Relaxed structures: LaGa6

In LaGa6, one Ga atom in 24 (5-fold site) was replaced by Ge or In. All runs used one cell of 28 atoms, in which the atoms and the lattice relaxed.

LaGa6 (P4/nbm), relaxed in r2SCAN:
{"group": "P4/nbm", "origin": 2, "cell": {"a": 6.085, "c": 7.691}, "sites": [["Ga", "4g", 0.25, 0.25, 0.1608], ["Ga", "8m", 0.0177, 0.5177, 0.3421], ["La", "2c", 0.25, 0.75, 0]]}

Ge substituting for Ga (5-fold site) in LaGa6 (P4/nbm), 1 in 24, relaxed in r2SCAN:
{"group": "I4", "cell": {"a": 8.599, "c": 15.332}, "sites": [["Ga", "2a", 0, 0, 0.421], ["Ga", "2a", 0, 0, 0.585], ["Ga", "2a", 0, 0, 0.9178], ["Ga", "4b", 0, 0.5, 0.0845], ["Ga", "4b", 0, 0.5, 0.4209], ["Ga", "8c", 0.0088, 0.2527, 0.8254], ["Ga", "8c", 0.0131, 0.2488, 0.326], ["Ga", "8c", 0.0802, 0.7493, 0.6725], ["Ga", "8c", 0.0887, 0.7453, 0.1755], ["Ge", "2a", 0, 0, 0.0841], ["La", "8c", 0.2494, 0.2496, 0.9958]]}

Ge substituting for Ga (5-fold site) in LaGa6 (P4/nbm), 1 in 24, relaxed in PBEsol:
{"group": "I4", "cell": {"a": 8.476, "c": 15.301}, "sites": [["Ga", "2a", 0, 0, 0.4206], ["Ga", "2a", 0, 0, 0.5836], ["Ga", "2a", 0, 0, 0.9176], ["Ga", "4b", 0, 0.5, 0.0833], ["Ga", "4b", 0, 0.5, 0.4205], ["Ga", "8c", 0.0353, 0.2524, 0.824], ["Ga", "8c", 0.0382, 0.2488, 0.3245], ["Ga", "8c", 0.0785, 0.7497, 0.6744], ["Ga", "8c", 0.085, 0.7459, 0.177], ["Ge", "2a", 0, 0, 0.083], ["La", "8c", 0.2493, 0.2494, 0.997]]}

In substituting for Ga (5-fold site) in LaGa6 (P4/nbm), 1 in 24, relaxed in r2SCAN:
{"group": "I4", "cell": {"a": 8.638, "c": 15.431}, "sites": [["Ga", "2a", 0, 0, 0.4187], ["Ga", "2a", 0, 0, 0.5824], ["Ga", "2a", 0, 0, 0.9169], ["Ga", "4b", 0, 0.5, 0.0832], ["Ga", "4b", 0, 0.5, 0.4208], ["Ga", "8c", 0.0052, 0.252, 0.8257], ["Ga", "8c", 0.0137, 0.2519, 0.3259], ["Ga", "8c", 0.0704, 0.7489, 0.671], ["Ga", "8c", 0.0923, 0.7369, 0.1777], ["In", "2a", 0, 0, 0.0904], ["La", "8c", 0.2481, 0.7519, 0.4956]]}

In substituting for Ga (5-fold site) in LaGa6 (P4/nbm), 1 in 24, relaxed in PBEsol:
{"group": "I4", "cell": {"a": 8.519, "c": 15.389}, "sites": [["Ga", "2a", 0, 0, 0.419], ["Ga", "2a", 0, 0, 0.5822], ["Ga", "2a", 0, 0, 0.9178], ["Ga", "4b", 0, 0.5, 0.0823], ["Ga", "4b", 0, 0.5, 0.4204], ["Ga", "8c", 0.0283, 0.2509, 0.8246], ["Ga", "8c", 0.0339, 0.251, 0.3242], ["Ga", "8c", 0.0739, 0.7489, 0.6728], ["Ga", "8c", 0.0913, 0.7371, 0.1789], ["In", "2a", 0, 0, 0.0895], ["La", "8c", 0.2477, 0.2483, 0.496]]}
